Relaxed structures: KBO2

In KBO2, one B atom in 12 was replaced by Si, Ge or Sn. All runs used one cell of 48 atoms, in which the atoms and the lattice relaxed.

KBO2 (R-3c), relaxed in HSE06:
{"group": "R-3c", "cell": {"a": 12.77, "c": 7.451}, "sites": [["B", "18e", 0, 0.1128, 0.75], ["K", "18e", 0, 0.4394, 0.75], ["O", "18e", 0, 0.1079, 0.25], ["O", "18e", 0, 0.2154, 0.75]]}

KBO2 (R-3c), relaxed in PBEsol:
{"group": "R-3c", "cell": {"a": 12.712, "c": 7.279}, "sites": [["B", "18e", 0, 0.1137, 0.75], ["K", "18e", 0, 0.44, 0.75], ["O", "18e", 0, 0.1091, 0.25], ["O", "18e", 0, 0.2176, 0.75]]}

KBO2 (R-3c), relaxed in r2SCAN:
{"group": "R-3c", "cell": {"a": 12.755, "c": 7.237}, "sites": [["B", "18e", 0, 0.1132, 0.75], ["K", "18e", 0, 0.4391, 0.75], ["O", "18e", 0, 0.1083, 0.25], ["O", "18e", 0, 0.2163, 0.75]]}

Si substituting for B in KBO2 (R-3c), 1 in 12, spin-polarized, relaxed in HSE06:
48
Lattice="6.5527 -3.6304 5.0553 -6.4346 -3.6989 4.8512 -0.1182 -7.3183 -4.9456" pbc="T T T"
O -0.721 -8.535 -3.161
B -1.483 -7.35 -3.203
O -0.74 -6.149 -3.193
B 0.685 -8.566 -3.062
B 0.664 -6.075 -3.09
O 1.332 -7.315 -3.023
K -3.682 -8.444 -0.724
K 2.834 -9.723 -0.519
K 0.773 -3.655 -0.537
O -1.548 -9.722 0.513
B -0.865 -8.616 0.637
O -1.465 -7.335 0.61
O -1.57 -4.952 0.599
B -0.875 -6.053 0.704
O 0.542 -8.631 0.805
O 2.87 -7.303 0.924
O 0.521 -6.011 0.917
Si 1.374 -7.336 1.375
K 0.701 -11.162 1.737
O 3.757 -10.986 1.828
O -5.129 -8.63 1.807
K -3.773 -6.124 1.764
K 3.047 -4.664 1.94
O 1.475 -2.375 1.939
K -0.716 -3.706 3.029
O -1.42 -12.255 3.11
K -2.903 -9.858 3.087
O 1.196 -7.384 3.062
O -3.702 -3.637 3.089
K 3.841 -8.507 3.229
O 5.195 -5.997 3.241
O -0.668 -8.54 4.119
B 0.757 -8.487 4.055
B 0.773 -6.249 4.147
B -1.426 -7.354 4.173
O -0.659 -6.178 4.16
O 1.523 -9.537 4.261
O -2.742 -7.355 4.256
O 1.538 -5.179 4.254
K -2.777 -4.85 5.472
K -0.652 -10.895 5.562
K 3.63 -6.159 5.65
B -0.599 -8.554 8.15
O -1.274 -7.314 8.127
B -0.63 -6.063 8.127
O 0.804 -8.481 8.232
B 1.541 -7.28 8.185
O 0.776 -6.094 8.204

Si substituting for B in KBO2 (R-3c), 1 in 12, spin-polarized, relaxed in PBEsol:
48
Lattice="6.4999 -3.6267 4.9602 -6.3859 -3.6843 4.7721 -0.1068 -7.2868 -4.8489" pbc="T T T"
B -1.489 -7.323 -3.161
O -0.743 -6.115 -3.162
O -0.725 -8.517 -3.124
B 0.668 -6.043 -3.058
B 0.69 -8.544 -3.028
O 1.342 -7.287 -2.995
K -3.642 -8.417 -0.684
K 2.8 -9.703 -0.515
K 0.767 -3.651 -0.53
O -1.543 -9.706 0.541
O -1.459 -7.305 0.634
O -1.567 -4.91 0.612
B -0.855 -8.592 0.657
B -0.866 -6.017 0.717
O 0.564 -8.611 0.799
O 2.904 -7.271 0.888
O 0.543 -5.966 0.908
Si 1.402 -7.302 1.352
K 0.709 -11.117 1.744
K -3.745 -6.092 1.747
O 3.69 -10.954 1.796
O -5.074 -8.575 1.77
K 3.044 -4.644 1.885
O 1.472 -2.391 1.885
K -2.884 -9.829 3.032
K -0.723 -3.67 2.982
O -1.421 -12.201 3.067
O 1.244 -7.339 3.066
O -3.635 -3.623 3.053
K 3.824 -8.504 3.175
O 5.142 -6.012 3.195
O -0.667 -8.521 4.032
B 0.762 -8.49 4.006
B 0.771 -6.178 4.046
B -1.428 -7.327 4.07
O -0.663 -6.14 4.056
O 1.518 -9.563 4.168
O -2.752 -7.328 4.16
O 1.523 -5.094 4.163
K -2.748 -4.848 5.385
K -0.649 -10.866 5.468
K 3.583 -6.144 5.545
B -0.6 -8.546 8.041
O -1.283 -7.303 8.025
B -0.635 -6.046 8.01
O 0.81 -8.473 8.131
B 1.546 -7.264 8.066
O 0.778 -6.07 8.095

Si substituting for B in KBO2 (R-3c), 1 in 12, spin-polarized, relaxed in r2SCAN:
48
Lattice="6.5194 -3.64 4.9526 -6.3915 -3.6944 4.7496 -0.111 -7.3034 -4.829" pbc="T T T"
O -0.748 -6.139 -3.153
O -0.733 -8.531 -3.105
B -1.496 -7.34 -3.145
B 0.678 -8.562 -3.008
O 1.327 -7.308 -2.977
B 0.659 -6.064 -3.044
K -3.651 -8.421 -0.674
K 2.797 -9.748 -0.512
K 0.777 -3.659 -0.523
O -1.535 -9.718 0.546
B -0.848 -8.609 0.648
O -1.448 -7.323 0.63
O -1.553 -4.934 0.611
B -0.855 -6.037 0.705
O 0.569 -8.621 0.771
O 2.901 -7.295 0.866
O 0.551 -5.996 0.882
Si 1.407 -7.324 1.327
K 0.74 -11.129 1.757
O 3.708 -10.983 1.807
O -5.09 -8.613 1.759
K -3.745 -6.125 1.751
K 3.037 -4.661 1.887
O 1.462 -2.388 1.888
K -2.886 -9.869 3.033
O 1.244 -7.365 3.019
K -0.729 -3.687 2.983
O -1.405 -12.245 3.053
O -3.65 -3.633 3.052
K 3.838 -8.503 3.167
O 5.163 -6.015 3.186
O 0.677 -13.399 3.252
O -0.658 -8.536 4.018
B 0.772 -8.489 3.998
O -0.656 -6.166 4.05
O -2.74 -7.349 4.141
B -1.422 -7.349 4.061
B 0.776 -6.215 4.06
O 1.53 -9.551 4.185
O 1.529 -5.134 4.172
K -0.649 -10.896 5.444
K -2.735 -4.855 5.382
K 3.608 -6.181 5.543
B -0.588 -8.565 8.012
O -1.264 -7.323 7.985
B -0.62 -6.067 7.981
O 0.818 -8.489 8.116
B 1.557 -7.285 8.058

Ge substituting for B in KBO2 (R-3c), 1 in 12, spin-polarized, relaxed in HSE06:
48
Lattice="6.5541 -3.6469 5.0774 -6.4741 -3.6706 4.9529 -0.0606 -7.3581 -5.046" pbc="T T T"
O -0.699 -8.551 -3.226
B 0.712 -8.597 -3.187
B -1.457 -7.36 -3.186
O 1.368 -7.352 -3.134
O -0.704 -6.168 -3.123
B 0.706 -6.109 -3.103
K 2.871 -9.864 -0.69
K -3.745 -8.505 -0.721
K 0.705 -3.646 -0.616
O 0.516 -8.728 0.327
O -1.633 -9.716 0.467
B -0.887 -8.641 0.467
O -1.439 -7.343 0.607
O 3.067 -7.34 0.572
O -1.587 -4.964 0.616
B -0.858 -6.053 0.67
O 0.541 -5.963 0.806
Ge 1.477 -7.456 1.169
K 0.724 -11.029 1.832
K 2.983 -4.68 1.837
O 1.434 -2.374 1.835
O 3.785 -11.003 1.878
O -5.121 -8.638 1.886
K -3.705 -6.189 1.861
O -1.401 -12.291 3.021
K -2.842 -9.827 3.05
O -3.766 -3.668 3.105
K -0.702 -3.681 3.095
O 5.128 -6.023 3.182
K 3.783 -8.548 3.293
O -0.617 -8.519 4.295
O -2.681 -7.321 4.32
B -1.367 -7.324 4.328
O 1.442 -9.715 4.359
B 0.791 -8.575 4.398
O -0.611 -6.134 4.375
O 1.46 -4.953 4.44
B 0.798 -6.087 4.456
O 1.444 -7.337 4.565
K -2.84 -4.798 5.536
K -0.704 -11.016 5.611
K 3.67 -6.135 5.721
B -0.685 -8.562 8.134
O -1.341 -7.313 8.1
B -0.682 -6.066 8.103
O 0.723 -8.507 8.16
B 1.479 -7.314 8.164
O 0.726 -6.119 8.151

Ge substituting for B in KBO2 (R-3c), 1 in 12, spin-polarized, relaxed in PBEsol:
48
Lattice="6.5345 -3.6215 4.9482 -6.4418 -3.6412 4.8129 -0.0634 -7.3273 -4.9285" pbc="T T T"
O -0.699 -8.523 -3.173
B 0.719 -8.565 -3.122
B -1.459 -7.325 -3.129
O 1.382 -7.315 -3.067
O -0.704 -6.125 -3.061
B 0.712 -6.069 -3.037
K 2.863 -9.802 -0.682
K -3.728 -8.465 -0.726
K 0.695 -3.632 -0.598
O 0.513 -8.689 0.242
O -1.641 -9.687 0.431
B -0.893 -8.602 0.426
O -1.45 -7.302 0.593
O 3.074 -7.306 0.587
O -1.585 -4.909 0.608
B -0.858 -6.01 0.674
O 0.542 -5.913 0.844
Ge 1.467 -7.445 1.174
K 0.713 -10.955 1.763
O 3.754 -10.942 1.806
O -5.08 -8.56 1.817
K -3.691 -6.145 1.797
K 2.959 -4.678 1.805
O 1.449 -2.38 1.784
O -1.403 -12.194 2.932
K -2.832 -9.762 2.953
K -0.682 -3.655 3.007
O -3.722 -3.64 3.012
O 5.1 -6.013 3.096
K 3.782 -8.509 3.192
O -0.608 -8.481 4.142
O 1.463 -9.68 4.21
B 0.807 -8.533 4.248
O -2.685 -7.28 4.19
B -1.363 -7.281 4.196
O -0.606 -6.083 4.262
B 0.81 -6.036 4.332
O 1.476 -4.895 4.316
O 1.466 -7.291 4.432
K -0.684 -10.943 5.445
K -2.819 -4.779 5.387
K 3.665 -6.087 5.563
B -0.678 -8.514 7.909
O 0.737 -8.461 7.934
O -1.341 -7.26 7.878
B 1.495 -7.26 7.943
O 0.739 -6.057 7.935
B -0.677 -6.008 7.889

Ge substituting for B in KBO2 (R-3c), 1 in 12, spin-polarized, relaxed in r2SCAN:
48
Lattice="6.5472 -3.6317 4.9319 -6.4519 -3.6521 4.7934 -0.0653 -7.3495 -4.9111" pbc="T T T"
O -0.703 -8.54 -3.16
B 0.712 -8.589 -3.107
B -1.462 -7.345 -3.115
O 1.373 -7.341 -3.05
O -0.704 -6.152 -3.041
B 0.71 -6.095 -3.02
K 2.864 -9.845 -0.69
K -3.746 -8.481 -0.719
K 0.715 -3.64 -0.597
O 0.51 -8.692 0.205
O -1.631 -9.7 0.426
B -0.891 -8.617 0.4
O -1.447 -7.318 0.563
O 3.066 -7.332 0.573
O -1.576 -4.931 0.608
B -0.855 -6.03 0.657
O 0.544 -5.948 0.821
Ge 1.463 -7.469 1.141
K 0.732 -10.972 1.758
O 3.769 -10.968 1.798
O -5.094 -8.603 1.808
K -3.7 -6.172 1.788
K 2.95 -4.693 1.804
O 1.439 -2.378 1.782
O -1.393 -12.241 2.915
K -2.825 -9.797 2.938
O -3.737 -3.652 3.006
K -0.703 -3.673 2.997
O 5.117 -6.014 3.078
K 3.786 -8.518 3.18
O -0.608 -8.5 4.148
O 1.457 -9.696 4.215
O -2.68 -7.3 4.174
B -1.364 -7.303 4.194
B 0.802 -8.555 4.264
O -0.604 -6.111 4.263
B 0.809 -6.063 4.338
O 1.475 -4.929 4.304
O 1.456 -7.317 4.457
K -0.694 -10.986 5.421
K -2.817 -4.786 5.376
K 3.684 -6.111 5.545
O -1.329 -7.278 7.833
B -0.672 -8.531 7.871
O 0.739 -8.476 7.902
B 1.499 -7.281 7.913
O 0.744 -6.081 7.901
B -0.668 -6.028 7.85

Sn substituting for B in KBO2 (R-3c), 1 in 12, spin-polarized, relaxed in HSE06:
48
Lattice="6.7423 -3.6213 5.0666 -6.6689 -3.6574 4.933 -0.066 -7.2975 -5.0146" pbc="T T T"
O -0.604 -8.497 -3.268
B 0.807 -8.526 -3.206
B -1.376 -7.317 -3.176
O 1.452 -7.277 -3.122
O -0.634 -6.117 -3.073
B 0.775 -6.044 -3.057
K -3.882 -8.448 -0.774
K 2.973 -9.808 -0.675
K 0.585 -3.616 -0.594
O 0.403 -8.722 0.21
O -1.772 -9.637 0.411
B -0.984 -8.586 0.406
O -1.501 -7.277 0.611
O 3.222 -7.22 0.552
B -0.958 -5.973 0.749
O -1.727 -4.908 0.674
O 0.415 -5.819 0.985
Sn 1.491 -7.46 1.317
K 3.157 -4.59 1.719
K 0.546 -10.979 1.799
O 1.546 -2.358 1.771
O 4.054 -10.943 1.891
O -5.261 -8.552 1.942
K -3.84 -6.154 1.892
O -1.505 -12.207 3.018
K -2.921 -9.734 3.02
K -0.543 -3.651 3.076
O -4.04 -3.648 3.084
O 5.246 -6.008 3.173
K 3.974 -8.558 3.324
O 1.492 -9.675 4.282
O -0.557 -8.459 4.25
B -1.301 -7.258 4.317
O -2.612 -7.244 4.28
B 0.849 -8.532 4.353
O -0.535 -6.077 4.434
O 1.517 -7.3 4.531
B 0.874 -6.042 4.491
O 1.544 -4.914 4.499
K -2.947 -4.741 5.427
K -0.719 -10.953 5.592
K 3.768 -6.098 5.753
B -0.764 -8.532 8.102
O 0.644 -8.472 8.111
O -1.426 -7.286 8.074
B 1.394 -7.275 8.132
O 0.635 -6.082 8.131
B -0.773 -6.038 8.076

Sn substituting for B in KBO2 (R-3c), 1 in 12, spin-polarized, relaxed in PBEsol:
48
Lattice="6.7109 -3.5908 4.9157 -6.6279 -3.615 4.781 -0.0607 -7.2833 -4.9057" pbc="T T T"
O -0.599 -8.479 -3.24
B 0.817 -8.506 -3.161
B -1.373 -7.294 -3.132
O 1.47 -7.253 -3.07
O -0.629 -6.088 -3.015
B 0.786 -6.017 -3.001
K -3.864 -8.416 -0.789
K 2.964 -9.746 -0.691
K 0.589 -3.608 -0.582
O 0.404 -8.681 0.083
B -0.981 -8.547 0.337
O -1.77 -9.61 0.355
O -1.502 -7.239 0.578
O 3.235 -7.203 0.555
B -0.946 -5.937 0.742
O -1.709 -4.856 0.66
O 0.426 -5.779 1.014
Sn 1.483 -7.468 1.295
K 0.541 -10.911 1.691
K 3.102 -4.604 1.707
O 1.555 -2.36 1.711
O 4.017 -10.888 1.786
O -5.206 -8.474 1.847
K -3.815 -6.106 1.814
O -1.497 -12.114 2.897
K -2.901 -9.663 2.908
O -3.983 -3.612 2.97
K -0.54 -3.615 2.978
O 5.213 -5.999 3.068
K 3.977 -8.518 3.186
O 1.509 -9.632 4.097
O -0.553 -8.412 4.091
O -2.619 -7.193 4.144
B 0.861 -8.482 4.173
B -1.3 -7.205 4.182
O 1.54 -7.243 4.349
O -0.533 -6.018 4.323
B 0.884 -5.98 4.338
O 1.559 -4.846 4.339
K -2.918 -4.713 5.277
K -0.698 -10.872 5.394
K 3.766 -6.041 5.557
B -0.754 -8.472 7.842
O 0.661 -8.414 7.833
O -1.424 -7.222 7.828
B -0.766 -5.968 7.836
B 1.412 -7.208 7.869
O 0.649 -6.008 7.888

Sn substituting for B in KBO2 (R-3c), 1 in 12, spin-polarized, relaxed in r2SCAN:
48
Lattice="6.7017 -3.6051 4.9075 -6.616 -3.6275 4.7707 -0.0604 -7.3139 -4.8991" pbc="T T T"
O -0.616 -8.503 -3.237
B 0.798 -8.541 -3.151
B -1.386 -7.318 -3.129
O 1.452 -7.292 -3.059
O -0.635 -6.122 -3.002
B 0.778 -6.054 -2.993
K -3.871 -8.44 -0.771
K 2.954 -9.799 -0.715
K 0.624 -3.62 -0.586
O 0.407 -8.692 0.039
B -0.972 -8.57 0.308
O -1.751 -9.631 0.35
O -1.492 -7.262 0.547
O 3.235 -7.235 0.532
B -0.936 -5.962 0.722
O -1.693 -4.884 0.661
O 0.437 -5.822 0.983
Sn 1.485 -7.502 1.257
K 0.586 -10.944 1.687
K 3.074 -4.626 1.721
O 1.529 -2.361 1.716
O 4 -10.919 1.772
O -5.2 -8.531 1.836
K -3.811 -6.137 1.804
O -1.475 -12.174 2.873
K -2.875 -9.702 2.891
O -3.965 -3.626 2.974
K -0.584 -3.638 2.971
O 5.216 -6.004 3.057
K 3.968 -8.535 3.185
O 1.499 -9.655 4.129
O -0.557 -8.437 4.109
O -2.619 -7.22 4.14
B 0.854 -8.511 4.21
B -1.306 -7.234 4.191
O -0.536 -6.052 4.329
B 0.878 -6.014 4.348
O 1.552 -4.886 4.319
O 1.525 -7.276 4.393
K -2.902 -4.728 5.287
K -0.699 -10.926 5.38
K 3.775 -6.068 5.544
B -0.74 -8.495 7.817
O 0.672 -8.435 7.814
O -1.403 -7.245 7.796
B -0.748 -5.994 7.808
B 1.426 -7.236 7.855
O 0.663 -6.038 7.868
